Relaxed structures: Zn8S3Se5

In Zn8S3Se5, every Zn atom was replaced by Mg or Cd. Each began in the structure of Zn8S3Se5, and the atoms and the lattice relaxed within its symmetry.

Zn8S3Se5 (R3m), relaxed in LDA (SIESTA):
{"group": "R3m", "cell": {"a": 3.864, "c": 75.921}, "sites": [["S", "3a", 0, 0, 0.1555], ["S", "3a", 0, 0, 0.281], ["S", "3a", 0, 0, 0.783], ["Se", "3a", 0, 0, 0.0315], ["Se", "3a", 0, 0, 0.408], ["Se", "3a", 0, 0, 0.5296], ["Se", "3a", 0, 0, 0.6551], ["Se", "3a", 0, 0, 0.906], ["Zn", "3a", 0, 0, 0.1253], ["Zn", "3a", 0, 0, 0.2509], ["Zn", "3a", 0, 0, 0.3763], ["Zn", "3a", 0, 0, 0.4977], ["Zn", "3a", 0, 0, 0.6231], ["Zn", "3a", 0, 0, 0.7529], ["Zn", "3a", 0, 0, 0.8743], ["Zn", "3a", 0, 0, 0.9998]]}

Mg8S3Se5 (R3m), relaxed in r2SCAN (VASP):
{"group": "R3m", "cell": {"a": 4.121, "c": 80.878}, "sites": [["Mg", "3a", 0, 0, 0.1253], ["Mg", "3a", 0, 0, 0.2507], ["Mg", "3a", 0, 0, 0.3761], ["Mg", "3a", 0, 0, 0.498], ["Mg", "3a", 0, 0, 0.6235], ["Mg", "3a", 0, 0, 0.7525], ["Mg", "3a", 0, 0, 0.8743], ["Mg", "3a", 0, 0, 0.9998], ["S", "3a", 0, 0, 0.1555], ["S", "3a", 0, 0, 0.2809], ["S", "3a", 0, 0, 0.7827], ["Se", "3a", 0, 0, 0.0316], ["Se", "3a", 0, 0, 0.4079], ["Se", "3a", 0, 0, 0.5298], ["Se", "3a", 0, 0, 0.6553], ["Se", "3a", 0, 0, 0.9061]]}

Mg8S3Se5 (R3m), relaxed in PBEsol (VASP):
{"group": "R3m", "cell": {"a": 4.118, "c": 80.858}, "sites": [["Mg", "3a", 0, 0, 0.1253], ["Mg", "3a", 0, 0, 0.2507], ["Mg", "3a", 0, 0, 0.3762], ["Mg", "3a", 0, 0, 0.498], ["Mg", "3a", 0, 0, 0.6234], ["Mg", "3a", 0, 0, 0.7526], ["Mg", "3a", 0, 0, 0.8743], ["Mg", "3a", 0, 0, 0.9998], ["S", "3a", 0, 0, 0.1555], ["S", "3a", 0, 0, 0.281], ["S", "3a", 0, 0, 0.7828], ["Se", "3a", 0, 0, 0.0316], ["Se", "3a", 0, 0, 0.4079], ["Se", "3a", 0, 0, 0.5297], ["Se", "3a", 0, 0, 0.6552], ["Se", "3a", 0, 0, 0.9061]]}

Mg8S3Se5 (R3m), relaxed in LDA (SIESTA):
{"group": "R3m", "cell": {"a": 4.109, "c": 80.552}, "sites": [["Mg", "3a", 0, 0, 0.0002], ["Mg", "3a", 0, 0, 0.1257], ["Mg", "3a", 0, 0, 0.2475], ["Mg", "3a", 0, 0, 0.3766], ["Mg", "3a", 0, 0, 0.502], ["Mg", "3a", 0, 0, 0.6239], ["Mg", "3a", 0, 0, 0.7493], ["Mg", "3a", 0, 0, 0.8748], ["S", "3a", 0, 0, 0.2172], ["S", "3a", 0, 0, 0.719], ["S", "3a", 0, 0, 0.8445], ["Se", "3a", 0, 0, 0.0939], ["Se", "3a", 0, 0, 0.3448], ["Se", "3a", 0, 0, 0.4702], ["Se", "3a", 0, 0, 0.592], ["Se", "3a", 0, 0, 0.9684]]}

Cd8S3Se5 (R3m), relaxed in LDA (SIESTA):
{"group": "R3m", "cell": {"a": 4.165, "c": 81.872}, "sites": [["Cd", "3a", 0, 0, 0.0002], ["Cd", "3a", 0, 0, 0.1256], ["Cd", "3a", 0, 0, 0.2475], ["Cd", "3a", 0, 0, 0.3766], ["Cd", "3a", 0, 0, 0.502], ["Cd", "3a", 0, 0, 0.6239], ["Cd", "3a", 0, 0, 0.7492], ["Cd", "3a", 0, 0, 0.8748], ["S", "3a", 0, 0, 0.2172], ["S", "3a", 0, 0, 0.7189], ["S", "3a", 0, 0, 0.8444], ["Se", "3a", 0, 0, 0.0939], ["Se", "3a", 0, 0, 0.3448], ["Se", "3a", 0, 0, 0.4703], ["Se", "3a", 0, 0, 0.5922], ["Se", "3a", 0, 0, 0.9685]]}
